Relaxed structures: TaV2W3

Films of TaV2W3 were cut with (110) or (101) faces. Each has the bulk's composition, and bare surfaces. Indices refer to the conventional cell of the ordered crystal (P4/mmm). On the cubic axes of the simpler crystal in which V and Ta aren't told apart, (110) is of the type {110} and (101) is of the type {310}. The in-plane lattice was held at the bulk's, and all atoms relaxed.

TaV2W3 (P4/mmm), relaxed in PBEsol:
{"group": "P4/mmm", "cell": {"a": 3.105, "c": 9.322}, "sites": [["Ta", "1a", 0, 0, 0], ["V", "2g", 0, 0, 0.3375], ["W", "1d", 0.5, 0.5, 0.5], ["W", "2h", 0.5, 0.5, 0.1781]]}

The (110) surface of TaV2W3 (P4/mmm), 8.8 Å film, relaxed in r2SCAN:
24
Lattice="9.3763 0 0 0 4.4171 0 0 0 19.5895" pbc="T T F"
Ta 0 2.209 6.423
W 1.686 0 6.519
W 7.69 0 6.519
W 4.688 0 6.592
V 3.159 2.209 6.62
V 6.217 2.209 6.62
Ta 0 0 8.66
V 3.152 0 8.694
V 6.224 0 8.694
W 1.636 2.209 8.672
W 4.688 2.209 8.705
W 7.741 2.209 8.672
W 1.636 0 10.918
W 4.688 0 10.885
W 7.741 0 10.918
Ta 0 2.209 10.93
V 3.152 2.209 10.896
V 6.224 2.209 10.896
V 3.159 0 12.969
V 6.217 0 12.969
W 4.688 2.209 12.997
W 1.686 2.209 13.07
W 7.69 2.209 13.07
Ta 0 0 13.166

The (110) surface of TaV2W3 (P4/mmm), 8.8 Å film, relaxed in PBEsol:
24
Lattice="9.3224 0 0 0 4.3913 0 0 0 19.5895" pbc="T T F"
Ta 0 2.196 6.442
W 1.677 0 6.538
W 7.645 0 6.538
W 4.661 0 6.61
V 3.143 2.196 6.644
V 6.18 2.196 6.644
Ta 0 0 8.665
V 3.135 0 8.699
V 6.187 0 8.699
W 1.626 2.196 8.68
W 4.661 2.196 8.713
W 7.696 2.196 8.68
W 1.626 0 10.91
W 4.661 0 10.876
W 7.696 0 10.91
Ta 0 2.196 10.924
V 3.135 2.196 10.891
V 6.187 2.196 10.891
V 3.143 0 12.945
V 6.18 0 12.945
W 4.661 2.196 12.98
Ta 0 0 13.147
W 1.677 2.196 13.051
W 7.645 2.196 13.051

The (101) surface of TaV2W3 (P4/mmm), 11.8 Å film, relaxed in r2SCAN:
24
Lattice="9.8829 0 0 0 3.1234 0 0 0 23.8296" pbc="T T F"
V 5.837 0 6.711
W 1.391 1.562 6.723
Ta 9.069 0 7.368
W 3.946 1.562 7.521
W 6.881 1.562 8.349
V 2.039 0 8.582
W 0.097 1.562 9.43
V 4.935 0 9.49
Ta 7.925 0 10.412
W 2.99 1.562 10.49
V 1.013 0 11.427
W 5.858 1.562 11.387
V 3.922 0 12.403
W 8.961 1.562 12.442
W 1.946 1.562 13.339
Ta 6.894 0 13.417
V 0.001 0 14.34
W 4.839 1.562 14.4
V 2.897 0 15.247
W 7.937 1.562 15.481
W 0.989 1.562 16.308
Ta 5.749 0 16.461
V 8.982 0 17.119
W 3.544 1.562 17.106

The (101) surface of TaV2W3 (P4/mmm), 11.8 Å film, relaxed in PBEsol:
24
Lattice="9.8259 0 0 0 3.1051 0 0 0 23.8296" pbc="T T F"
V 5.77 0 6.743
W 1.336 1.553 6.753
Ta 8.99 0 7.392
W 3.911 1.553 7.549
W 6.831 1.553 8.377
V 2.014 0 8.598
W 0.09 1.553 9.45
V 4.901 0 9.499
Ta 7.873 0 10.42
W 2.966 1.553 10.496
V 1.007 0 11.431
W 5.82 1.553 11.394
V 3.9 0 12.398
W 8.913 1.553 12.435
W 1.941 1.553 13.334
Ta 6.86 0 13.409
V 0.006 0 14.331
W 4.817 1.553 14.38
V 2.893 0 15.231
W 7.902 1.553 15.452
W 0.996 1.553 16.28
Ta 5.743 0 16.437
V 8.963 0 17.086
W 3.571 1.553 17.077
